Relaxed structures: Hf2AgCu

In Hf2AgCu, every Hf atom was replaced by Ti or Zr. Each began in the structure of Hf2AgCu, and the atoms and the lattice relaxed within its symmetry.

Hf2AgCu (P4mm), relaxed in LDA (VASP):
{"group": "P4mm", "cell": {"a": 3.273, "c": 6.356}, "sites": [["Ag", "1b", 0.5, 0.5, 0.739], ["Cu", "1a", 0, 0, 0.5238], ["Hf", "1a", 0, 0, 0.9975], ["Hf", "1b", 0.5, 0.5, 0.2949]]}

Hf2AgCu (P4mm), relaxed in MS-PBEl (VASP):
{"group": "P4mm", "cell": {"a": 3.324, "c": 6.457}, "sites": [["Ag", "1b", 0.5, 0.5, 0.739], ["Cu", "1a", 0, 0, 0.5243], ["Hf", "1a", 0, 0, 0.9977], ["Hf", "1b", 0.5, 0.5, 0.2942]]}

Hf2AgCu (P4mm), relaxed in r2SCAN+SOC (our DFT code):
{"group": "P4mm", "cell": {"a": 3.334, "c": 6.468}, "sites": [["Ag", "1b", 0.5, 0.5, 0.7391], ["Cu", "1a", 0, 0, 0.523], ["Hf", "1a", 0, 0, 0.9981], ["Hf", "1b", 0.5, 0.5, 0.2951]]}

Hf2AgCu (P4mm), relaxed in HSE06 (our DFT code):
{"group": "P4mm", "cell": {"a": 3.359, "c": 6.514}, "sites": [["Ag", "1b", 0.5, 0.5, 0.7391], ["Cu", "1a", 0, 0, 0.5248], ["Hf", "1a", 0, 0, 0.9989], ["Hf", "1b", 0.5, 0.5, 0.2924]]}

Ti2AgCu (P4mm), relaxed in LDA (VASP):
{"group": "P4mm", "cell": {"a": 3.118, "c": 6.019}, "sites": [["Ag", "1b", 0.5, 0.5, 0.7494], ["Cu", "1a", 0, 0, 0.5076], ["Ti", "1a", 0, 0, 0.0144], ["Ti", "1b", 0.5, 0.5, 0.2838]]}

Ti2AgCu (P4mm), relaxed in MS-PBEl (VASP):
{"group": "P4mm", "cell": {"a": 3.179, "c": 6.15}, "sites": [["Ag", "1b", 0.5, 0.5, 0.7495], ["Cu", "1a", 0, 0, 0.5071], ["Ti", "1a", 0, 0, 0.013], ["Ti", "1b", 0.5, 0.5, 0.2856]]}

Ti2AgCu (P4mm), relaxed in r2SCAN+SOC (our DFT code):
{"group": "P4mm", "cell": {"a": 3.173, "c": 6.142}, "sites": [["Ag", "1b", 0.5, 0.5, 0.7491], ["Cu", "1a", 0, 0, 0.5072], ["Ti", "1a", 0, 0, 0.0142], ["Ti", "1b", 0.5, 0.5, 0.2846]]}

Ti2AgCu (P4mm), relaxed in HSE06 (our DFT code):
{"group": "P4mm", "cell": {"a": 3.171, "c": 6.189}, "sites": [["Ag", "1b", 0.5, 0.5, 0.7496], ["Cu", "1a", 0, 0, 0.5086], ["Ti", "1a", 0, 0, 0.0152], ["Ti", "1b", 0.5, 0.5, 0.2818]]}

Zr2AgCu (P4mm), relaxed in LDA (VASP):
{"group": "P4mm", "cell": {"a": 3.315, "c": 6.428}, "sites": [["Ag", "1b", 0.5, 0.5, 0.7369], ["Cu", "1a", 0, 0, 0.5268], ["Zr", "1a", 0, 0, 0.994], ["Zr", "1b", 0.5, 0.5, 0.2975]]}

Zr2AgCu (P4mm), relaxed in MS-PBEl (VASP):
{"group": "P4mm", "cell": {"a": 3.383, "c": 6.525}, "sites": [["Ag", "1b", 0.5, 0.5, 0.738], ["Cu", "1a", 0, 0, 0.5257], ["Zr", "1a", 0, 0, 0.994], ["Zr", "1b", 0.5, 0.5, 0.2975]]}

Zr2AgCu (P4mm), relaxed in r2SCAN+SOC (our DFT code):
{"group": "P4mm", "cell": {"a": 3.381, "c": 6.533}, "sites": [["Ag", "1b", 0.5, 0.5, 0.7375], ["Cu", "1a", 0, 0, 0.5256], ["Zr", "1a", 0, 0, 0.9949], ["Zr", "1b", 0.5, 0.5, 0.2973]]}

Zr2AgCu (P4mm), relaxed in HSE06 (our DFT code):
{"group": "P4mm", "cell": {"a": 3.399, "c": 6.524}, "sites": [["Ag", "1b", 0.5, 0.5, 0.7388], ["Cu", "1a", 0, 0, 0.5256], ["Zr", "1a", 0, 0, 0.9965], ["Zr", "1b", 0.5, 0.5, 0.2943]]}

Ti2AgCu (P4mm), held on the lattice of Hf2AgCu, relaxed in r2SCAN (our DFT code):
{"group": "P4mm", "cell": {"a": 3.337, "c": 6.472}, "sites": [["Ag", "1b", 0.5, 0.5, 0.7496], ["Cu", "1a", 0, 0, 0.5019], ["Ti", "1a", 0, 0, 0.0185], ["Ti", "1b", 0.5, 0.5, 0.2853]]}

Ti2AgCu (P4mm), held on the lattice of Hf2AgCu, relaxed in PBEsol (our DFT code):
{"group": "P4mm", "cell": {"a": 3.307, "c": 6.433}, "sites": [["Ag", "1b", 0.5, 0.5, 0.7497], ["Cu", "1a", 0, 0, 0.5029], ["Ti", "1a", 0, 0, 0.0176], ["Ti", "1b", 0.5, 0.5, 0.285]]}

Ti2AgCu (P4mm), held on the lattice of Hf2AgCu, relaxed in LDA (VASP):
{"group": "P4mm", "cell": {"a": 3.274, "c": 6.356}, "sites": [["Ag", "1b", 0.5, 0.5, 0.7491], ["Cu", "1a", 0, 0, 0.5042], ["Ti", "1a", 0, 0, 0.0169], ["Ti", "1b", 0.5, 0.5, 0.2849]]}

Ti2AgCu (P4mm), held on the lattice of Hf2AgCu, relaxed in MS-PBEl (VASP):
{"group": "P4mm", "cell": {"a": 3.324, "c": 6.459}, "sites": [["Ag", "1b", 0.5, 0.5, 0.7496], ["Cu", "1a", 0, 0, 0.5046], ["Ti", "1a", 0, 0, 0.0151], ["Ti", "1b", 0.5, 0.5, 0.286]]}

Ti2AgCu (P4mm), held on the lattice of Hf2AgCu, relaxed in r2SCAN+SOC (our DFT code):
{"group": "P4mm", "cell": {"a": 3.334, "c": 6.468}, "sites": [["Ag", "1b", 0.5, 0.5, 0.7496], ["Cu", "1a", 0, 0, 0.5021], ["Ti", "1a", 0, 0, 0.0183], ["Ti", "1b", 0.5, 0.5, 0.2853]]}

Ti2AgCu (P4mm), held on the lattice of Hf2AgCu, relaxed in HSE06 (our DFT code):
{"group": "P4mm", "cell": {"a": 3.359, "c": 6.514}, "sites": [["Ag", "1b", 0.5, 0.5, 0.7515], ["Cu", "1a", 0, 0, 0.5025], ["Ti", "1a", 0, 0, 0.0211], ["Ti", "1b", 0.5, 0.5, 0.2801]]}
